Relaxed structures: WAg

Hydrostatic pressure was applied to WAg. The atoms and the lattice relaxed at each pressure.

WAg (Pm-3m), unstable to distortion according to a learned potential, relaxed in LDA (Quantum ESPRESSO):
{"group": "Pm-3m", "cell": {"a": 3.153}, "sites": [["Ag", "1a", 0, 0, 0], ["W", "1b", 0.5, 0.5, 0.5]]}

WAg (Pm-3m), unstable to distortion according to a learned potential, relaxed in rev-vdW-DF2 (CP2K):
{"group": "Pm-3m", "cell": {"a": 3.21}, "sites": [["Ag", "1a", 0, 0, 0], ["W", "1b", 0.5, 0.5, 0.5]]}

WAg (Pm-3m), at 2 GPa, relaxed in PBE (GPAW):
{"group": "Pm-3m", "cell": {"a": 3.203}, "sites": [["Ag", "1a", 0, 0, 0], ["W", "1b", 0.5, 0.5, 0.5]]}

WAg (Pm-3m), at 2 GPa, relaxed in LDA (Quantum ESPRESSO):
{"group": "Pm-3m", "cell": {"a": 3.145}, "sites": [["Ag", "1a", 0, 0, 0], ["W", "1b", 0.5, 0.5, 0.5]]}

WAg (Pm-3m), at 2 GPa, relaxed in r2SCAN (VASP):
{"group": "Pm-3m", "cell": {"a": 3.188}, "sites": [["Ag", "1a", 0, 0, 0], ["W", "1b", 0.5, 0.5, 0.5]]}

WAg (Pm-3m), at 2 GPa, relaxed in rev-vdW-DF2 (CP2K):
{"group": "Pm-3m", "cell": {"a": 3.199}, "sites": [["Ag", "1a", 0, 0, 0], ["W", "1b", 0.5, 0.5, 0.5]]}

WAg (Pm-3m), at 4 GPa, relaxed in PBE (GPAW):
{"group": "Pm-3m", "cell": {"a": 3.194}, "sites": [["Ag", "1a", 0, 0, 0], ["W", "1b", 0.5, 0.5, 0.5]]}

WAg (Pm-3m), at 4 GPa, relaxed in LDA (Quantum ESPRESSO):
{"group": "Pm-3m", "cell": {"a": 3.137}, "sites": [["Ag", "1a", 0, 0, 0], ["W", "1b", 0.5, 0.5, 0.5]]}

WAg (Pm-3m), at 4 GPa, relaxed in r2SCAN (VASP):
{"group": "Pm-3m", "cell": {"a": 3.179}, "sites": [["Ag", "1a", 0, 0, 0], ["W", "1b", 0.5, 0.5, 0.5]]}

WAg (Pm-3m), at 4 GPa, relaxed in rev-vdW-DF2 (CP2K):
{"group": "Pm-3m", "cell": {"a": 3.19}, "sites": [["Ag", "1a", 0, 0, 0], ["W", "1b", 0.5, 0.5, 0.5]]}

WAg (Pm-3m), at 8 GPa, relaxed in PBE (GPAW):
{"group": "Pm-3m", "cell": {"a": 3.175}, "sites": [["Ag", "1a", 0, 0, 0], ["W", "1b", 0.5, 0.5, 0.5]]}

WAg (Pm-3m), at 8 GPa, relaxed in LDA (Quantum ESPRESSO):
{"group": "Pm-3m", "cell": {"a": 3.121}, "sites": [["Ag", "1a", 0, 0, 0], ["W", "1b", 0.5, 0.5, 0.5]]}

WAg (Pm-3m), at 8 GPa, relaxed in r2SCAN (VASP):
{"group": "Pm-3m", "cell": {"a": 3.162}, "sites": [["Ag", "1a", 0, 0, 0], ["W", "1b", 0.5, 0.5, 0.5]]}

WAg (Pm-3m), at 8 GPa, relaxed in rev-vdW-DF2 (CP2K):
{"group": "Pm-3m", "cell": {"a": 3.171}, "sites": [["Ag", "1a", 0, 0, 0], ["W", "1b", 0.5, 0.5, 0.5]]}
